Relaxed structures: ScAl7N8

The amount of Hg in ScAl7N8 was varied, by putting it in place of one Al atom (site 3 of 5) in cells of 32 and 16 atoms. In each cell the atoms and the lattice relaxed.

Hg substituting for Al (site 3 of 5) in ScAl7N8 (Cm), 7.14% Hg, spin-polarized, relaxed in PBEsol (Quantum ESPRESSO):
32
Lattice="0 -6.3791 0 -5.1005 3.1895 -5.568 5.0576 -3.1895 -5.5289" pbc="T T T"
Hg -0.047 0 -10.25
Al 0.007 -3.19 -10.189
N -0.737 -4.561 -9.12
N -0.737 -1.818 -9.12
N 1.86 -4.689 -7.452
N 1.86 -1.69 -7.452
N -3.213 -1.489 -7.451
N -3.213 1.489 -7.451
Al -0.029 -4.746 -7.379
Al -0.029 -1.633 -7.379
Sc 2.44 -6.379 -6.454
Sc -2.6 -3.19 -6.474
Al 2.475 -3.19 -6.503
Al -2.557 0 -6.5
N -0.591 0 -6.481
N -0.534 -3.19 -6.416
N -3.115 0 -4.657
Al -0.005 -3.19 -4.616
N 1.955 -3.19 -4.64
Al -0.049 0 -4.604
N 1.833 -6.379 -4.484
N -2.921 -3.19 -4.436
N -0.594 -4.774 -3.722
Al 2.473 -4.785 -3.672
N -0.594 -1.605 -3.722
Al 2.473 -1.594 -3.672
Al -2.505 -1.539 -3.668
Al -2.505 1.539 -3.668
Al -0.009 -4.748 -1.905
Al -0.009 -1.631 -1.905
N -0.685 0 -1.228
N -0.536 -3.19 -0.918

Hg substituting for Al (site 3 of 5) in ScAl7N8 (Cm), 14.3% Hg, spin-polarized, relaxed in PBEsol (Quantum ESPRESSO):
16
Lattice="0.0505 0 5.6196 5.1294 -3.2128 0.0463 5.1294 3.2128 0.0463" pbc="T T T"
Hg 10.232 0 0.913
Al 5.184 0 0.975
N 7.145 0 0.988
N 2.161 0 1.141
Al 7.719 -1.57 2.002
N 4.479 -1.392 2.029
N 4.479 1.392 2.029
Al 7.719 1.57 2.002
Al 5.16 -1.554 3.776
N 7.057 -1.515 3.773
N 7.057 1.515 3.773
Al 5.16 1.554 3.776
N 9.595 0 4.448
Sc 2.574 0 4.718
Al 7.688 0 4.712
N 4.659 0 4.786
